Computed properties of CaAl2 (I4/mmm)

This crystal was modelled from CaMg2 (I4/mmm) by replacing Mg by Al.

How was it computed?
We optimised the atoms and lattice with plane-wave PBEsol in GPAW, keeping the symmetry. For comparison we relaxed it with the machine-learned potential PET-OMAD-S, LAK (VASP) and LDA (VASP).

Computing times, on virtual CPUs of a shared server
Method | k-points | One run
PBEsol (GPAW) | 10×10×10 | 2 min on 2 CPUs
LDA (VASP) | 10×10×10 | not given
LAK (VASP) | 10×10×10 | not given
PET-OMAD-S | n/a | under 1 s on 1 CPU
One run is the wall time to compute the 3-atom cell from scratch, at fixed geometry with those k-points, plus any analysis of its bands, orbitals and charges, which differs between methods.

A machine-learned potential finds that this structure, once disturbed, distorts and gains at least 37 meV per atom. The density of states is a broadened average over interpolated bands, and can be 20% or more from the value at the Fermi level itself.

What does the calculation predict?
Formation energy (eV/atom): PBEsol gives −0.130, PET-OMAD-S gives −0.117, LDA gives −0.174
Volume per atom (Å³): PBEsol gives 21.65, PET-OMAD-S gives 21.79, LAK gives 21.86, LDA gives 20.87
Bulk modulus (GPa): PBEsol gives 43, PET-OMAD-S gives 44
Density of states at E_F (states/eV per atom): PBEsol gives 0.46, LAK gives 0.37, LDA gives 0.46
Shear modulus (GPa): PBEsol gives 17, PET-OMAD-S gives 20
Highest phonon at Γ (cm⁻¹): PBEsol gives 267, PET-OMAD-S gives 254, LDA gives 273

It has no band gap in PBEsol, and the states at the Fermi level are mainly Al p and Ca d.

What is known of its stability?
At 0 K, PBEsol finds no imaginary vibration at the zone centre, though PET-OMAD-S finds it unstable, with imaginary vibration in a supercell of 12 atoms (down to 116i cm⁻¹).

Where are the atoms?
The crystal is tetragonal (I4/mmm). Its primitive cell in extended XYZ format, in Å:
3
Lattice="-3.3301 0 0 0 3.3301 0 1.6651 -1.6651 -5.8576" pbc="T T T"
Al 0 0 -2.207
Al -1.665 1.665 -3.651
Ca -1.665 1.665 0